Relaxed structures: Ta2AsP

The amount of Nb in Ta2AsP was varied, by putting it in place of one Ta atom (next to 2 As and 4 P) in cells of 36, 20 and 8 atoms. In each cell the atoms and the lattice relaxed.

Nb substituting for Ta (next to 2 As and 4 P) in Ta2AsP (Imm2), 5.56% Nb, relaxed in PBEsol (VASP):
{"group": "Imm2", "cell": {"a": 10.057, "b": 10.172, "c": 11.449}, "sites": [["As", "2a", 0, 0, 0.5836], ["As", "4c", 0.1665, 0.5, 0.0839], ["As", "4d", 0, 0.3333, 0.5839], ["As", "8e", 0.1668, 0.1665, 0.0837], ["Nb", "2b", 0, 0.5, 0.4125], ["P", "2b", 0, 0.5, 0.8346], ["P", "4c", 0.1666, 0, 0.3344], ["P", "4d", 0, 0.1668, 0.8343], ["P", "8e", 0.1667, 0.3334, 0.3344], ["Ta", "2a", 0, 0, 0.1713], ["Ta", "4c", 0.1663, 0, 0.9117], ["Ta", "4c", 0.1664, 0.5, 0.6715], ["Ta", "4d", 0, 0.1669, 0.4119], ["Ta", "4d", 0, 0.3329, 0.1713], ["Ta", "8e", 0.1667, 0.1666, 0.6712], ["Ta", "8e", 0.1668, 0.3334, 0.9121]]}

Nb substituting for Ta (next to 2 As and 4 P) in Ta2AsP (Imm2), 10% Nb, relaxed in PBEsol (VASP):
20
Lattice="-6.7098 3.3885 0 -3.3549 -6.7769 0 -5.0324 -1.6942 5.7249" pbc="T T T"
As -6.71 -3.388 0.948
As -3.355 -3.389 0.949
As -6.71 0 0.949
As -3.355 0 0.948
As -10.065 -3.388 0.951
Ta -10.068 -5.083 2.917
Nb -6.71 -5.083 2.91
Ta -10.061 -1.694 2.917
Ta -6.71 -1.696 2.916
Ta -3.355 -1.692 2.916
P -8.388 -6.776 3.804
P -11.742 -3.387 3.805
P -8.388 -3.39 3.805
P -5.032 -3.389 3.804
P -8.387 0 3.805
Ta -10.067 -6.777 5.671
Ta -13.42 -3.391 5.673
Ta -10.065 -3.388 5.673
Ta -6.71 -3.386 5.673
Ta -10.063 0.001 5.671

Nb substituting for Ta (next to 2 As and 4 P) in Ta2AsP (Imm2), 25% Nb, relaxed in PBEsol (VASP):
8
Lattice="-3.3583 3.3861 0 -3.3582 -3.3861 0 1.6791 1.693 5.729" pbc="T T T"
As -3.362 -0.003 0.95
As -3.355 3.389 0.95
Nb -3.358 1.693 2.911
Ta 0 1.693 2.923
P -1.679 0 3.808
P -1.679 3.386 3.808
Ta -3.361 -0.005 5.676
Ta 0.003 0.005 5.676
